Tetragonal RbNb4O5F from first principles

This crystal was built from KNb4O5F (P4/mmm) by replacing K by Rb.

Method
Structure relaxed by r2SCAN in the program VASP. Relaxed separately: the machine-learned potential SevenNet-l3i5.

Computing times, on virtual CPUs of a shared Intel Xeon server
Method | k-points | One run
r2SCAN (VASP) | 8×8×4 | 3 min on 6 CPUs
SCAN (VASP) | 8×8×4 | 12 min on 2 CPUs
SevenNet-l3i5 | n/a | under 1 s on 1 CPU
One run is the wall time to compute the 11-atom cell from scratch, at fixed geometry with those k-points, plus any analysis of its bands, orbitals and charges, which differs between methods.

The density of states is a broadened average over interpolated bands, and can be 20% or more from the value at the Fermi level itself. The k-mesh alone can make changes of about 3% in the density of states, so its trend here is hardly resolved.

Structure
{"space_group": "P4/mmm (No. 123)", "abc_angstrom": [4.168, 4.168, 8.491], "angles": [90, 90, 90], "sites": [["O", "4i", 0, 0.5, 0.2467], ["O", "1a", 0, 0, 0], ["F", "1d", 0.5, 0.5, 0.5], ["Rb", "1b", 0, 0, 0.5], ["Nb", "2h", 0.5, 0.5, 0.2356], ["Nb", "2f", 0, 0.5, 0]]}

Stability
At 0 K, SevenNet-l3i5 finds no imaginary vibration in a supercell of 44 atoms.

Properties
Property | Method and value
Formation energy (eV/atom) | r2SCAN gives −2.586, SevenNet-l3i5 gives −2.253
Volume per atom (Å³) | r2SCAN gives 13.41, SevenNet-l3i5 gives 13.92
Bulk modulus (GPa) | SevenNet-l3i5 gives 141
Density of states within 0.4 eV of E_F (states/eV per atom) | r2SCAN gives 0.20

It has no band gap in r2SCAN, and the states at the Fermi level are mainly Nb d.